Computed properties of YScB4 (Pmmm)

YScB4 was built from ScB2 (P6/mmm) by making a 1 + 1 superlattice of Sc and Y (10-10) planes.

Method
Structure relaxed by r2SCAN in our DFT code. Relaxed separately: PBEsol (our DFT code).

Computing times, on virtual CPUs of a shared AMD EPYC server
Method | k-points | One run
r2SCAN (our DFT code) | 12×11×7 | 28 s on 1 CPU
PBEsol (our DFT code) | 12×11×7 | 26 s on 1 CPU
r2SCAN+D3(BJ)-ATM (our DFT code) | 12×11×7 | 21 s on 1 CPU
HSE06 (our DFT code) | 11×10×7 | 32 s on 4 CPUs
HSEsol (our DFT code) | 11×10×7 | 26 s on 4 CPUs
RPA@r2SCAN (VASP) | n/a | not given
One run is the wall time to compute the 6-atom cell from scratch, at fixed geometry with those k-points, plus any analysis of its bands, orbitals and charges, which differs between methods. The RPA's time for a cell covers about twenty starts of its program, on the primitive cell and several k-meshes, which count as one run.

The plasma energy is the unscreened one, from the bands' slopes on the Fermi surface, which was sampled on a fine grid of its own, and not on the k-mesh. It is not the plasmon's energy, which is shifted by transitions between bands. Among metals that have been measured, Drude fits to optical data mostly come within 10% of such values for simple and noble metals. They are up to about 40% lower for transition metals and their compounds, and lower still for strongly correlated ones. The mean over directions is a root mean square. The resistivity is only the part that phonons cause in a perfect, ordered crystal, by the Boltzmann equation with harmonic phonons and no thermal expansion. In tests, half of 74 compounds measured 1.1 to 2 times r2SCAN's value, or 1.2 to 2.1 times PBEsol's, in part from their defects. A quarter measured more, carbides often several times as much, and a few about a third less than was computed. The mean over directions is the inverse of the mean conductivity, and is near a polycrystal's value.

Structure
data_YScB4
_symmetry_space_group_name_H-M 'Pmmm'
_symmetry_Int_Tables_number 47
_cell_length_a 3.22
_cell_length_b 3.704
_cell_length_c 5.604
_cell_angle_alpha 90
_cell_angle_beta 90
_cell_angle_gamma 90
loop_
_atom_site_label
_atom_site_fract_x
_atom_site_fract_y
_atom_site_fract_z
B1 0.5 0.5 0.178
B2 0 0.5 0.3406
Y1 0 0 0
Sc1 0.5 0 0.5

Stability
At 0 K, r2SCAN finds no imaginary vibration in a supercell of 192 atoms. The RPA's numerical error is about 5 meV per atom in a crystal with a clear gap and 15 in one without, or at times three times that, so it doesn't resolve smaller differences. In RPA@r2SCAN (VASP), at the r2SCAN geometry, this crystal's formation energy from the elements is −0.741 eV/atom.

Properties
Formation energy (eV/atom): r2SCAN gives −0.749, PBEsol gives −0.732
Volume per atom (Å³): r2SCAN gives 11.14, PBEsol gives 10.86
Resistivity from phonons at 300 K (mean over directions), in μΩ cm: r2SCAN gives 14.2, PBEsol gives 12.3
Drude plasma energy (mean over directions), in eV: r2SCAN gives 4.86, PBEsol gives 5.02

It has no band gap in r2SCAN, and the states at the Fermi level are mainly Sc d, B p and Y d. It has none in HSE06 or HSEsol either.